Relaxed structures: Hg2SSe

In Hg2SSe, one Hg atom in 16 (next to 1 S and 3 Se) was replaced by Al or Sb. All runs used one cell of 32 atoms, in which the atoms and the lattice relaxed.

Al substituting for Hg (next to 1 S and 3 Se) in Hg2SSe (P3m1), 1 in 16, relaxed in r2SCAN:
{"group": "P3m1", "cell": {"a": 8.529, "c": 14.013}, "sites": [["Al", "1b", "1/3", "2/3", 0.2402], ["Hg", "1a", 0, 0, 0.5312], ["Hg", "1a", 0, 0, 0.9886], ["Hg", "1c", "2/3", "1/3", 0.7553], ["Hg", "3d", 0.0005, 0.5003, 0.49], ["Hg", "3d", 0.1708, 0.3415, 0.7623], ["Hg", "3d", 0.3068, 0.1534, 0.236], ["Hg", "3d", 0.5012, 0.0023, 0.0038], ["S", "1a", 0, 0, 0.8083], ["S", "1b", "1/3", "2/3", 0.0769], ["S", "3d", 0.3283, 0.1642, 0.0567], ["S", "3d", 0.5009, 0.0019, 0.8207], ["Se", "1a", 0, 0, 0.3292], ["Se", "1c", "2/3", "1/3", 0.5604], ["Se", "3d", 0.0219, 0.511, 0.2976], ["Se", "3d", 0.1724, 0.3448, 0.5695]]}

Al substituting for Hg (next to 1 S and 3 Se) in Hg2SSe (P3m1), 1 in 16, relaxed in PBEsol:
{"group": "P3m1", "cell": {"a": 8.461, "c": 13.883}, "sites": [["Al", "1b", "1/3", "2/3", 0.2397], ["Hg", "1a", 0, 0, 0.5231], ["Hg", "1a", 0, 0, 0.9911], ["Hg", "1c", "2/3", "1/3", 0.7569], ["Hg", "3d", 0.0012, 0.5006, 0.4922], ["Hg", "3d", 0.1697, 0.3394, 0.7625], ["Hg", "3d", 0.3126, 0.1563, 0.2364], ["Hg", "3d", 0.5011, 0.0022, 0.0032], ["S", "1a", 0, 0, 0.8097], ["S", "1b", "1/3", "2/3", 0.0744], ["S", "3d", 0.3292, 0.1646, 0.0562], ["S", "3d", 0.5006, 0.0013, 0.8199], ["Se", "1a", 0, 0, 0.3258], ["Se", "1c", "2/3", "1/3", 0.5615], ["Se", "3d", 0.0197, 0.5098, 0.2992], ["Se", "3d", 0.1713, 0.3427, 0.5696]]}

Sb substituting for Hg (next to 1 S and 3 Se) in Hg2SSe (P3m1), 1 in 16, relaxed in r2SCAN:
{"group": "P3m1", "cell": {"a": 8.541, "c": 14.326}, "sites": [["Hg", "1a", 0, 0, 0.0025], ["Hg", "1a", 0, 0, 0.4791], ["Hg", "1c", "2/3", "1/3", 0.7455], ["Hg", "3d", 0.0177, 0.5088, 0.519], ["Hg", "3d", 0.1665, 0.3331, 0.7671], ["Hg", "3d", 0.3407, 0.1704, 0.2335], ["Hg", "3d", 0.5021, 0.0042, 0.9921], ["S", "1a", 0, 0, 0.8217], ["S", "1b", "1/3", "2/3", 0.0309], ["S", "3d", 0.3376, 0.1688, 0.0561], ["S", "3d", 0.5033, 0.0065, 0.8115], ["Sb", "1b", "1/3", "2/3", 0.2407], ["Se", "1a", 0, 0, 0.2988], ["Se", "1c", "2/3", "1/3", 0.5597], ["Se", "3d", 0.0021, 0.501, 0.3204], ["Se", "3d", 0.1573, 0.3147, 0.5739]]}

Sb substituting for Hg (next to 1 S and 3 Se) in Hg2SSe (P3m1), 1 in 16, relaxed in PBEsol:
{"group": "P3m1", "cell": {"a": 8.505, "c": 14.09}, "sites": [["Hg", "1a", 0, 0, 0.4956], ["Hg", "1a", 0, 0, 0.998], ["Hg", "1c", "2/3", "1/3", 0.7569], ["Hg", "3d", 0.0064, 0.5032, 0.5088], ["Hg", "3d", 0.1667, 0.3334, 0.7637], ["Hg", "3d", 0.3279, 0.164, 0.2332], ["Hg", "3d", 0.5023, 0.0046, 0.9955], ["S", "1a", 0, 0, 0.8168], ["S", "1b", "1/3", "2/3", 0.0433], ["S", "3d", 0.334, 0.167, 0.0548], ["S", "3d", 0.501, 0.0021, 0.8144], ["Sb", "1b", "1/3", "2/3", 0.2404], ["Se", "1a", 0, 0, 0.309], ["Se", "1c", "2/3", "1/3", 0.5671], ["Se", "3d", 0.1637, 0.3273, 0.5717], ["Se", "3d", 0.5048, 0.0096, 0.3156]]}
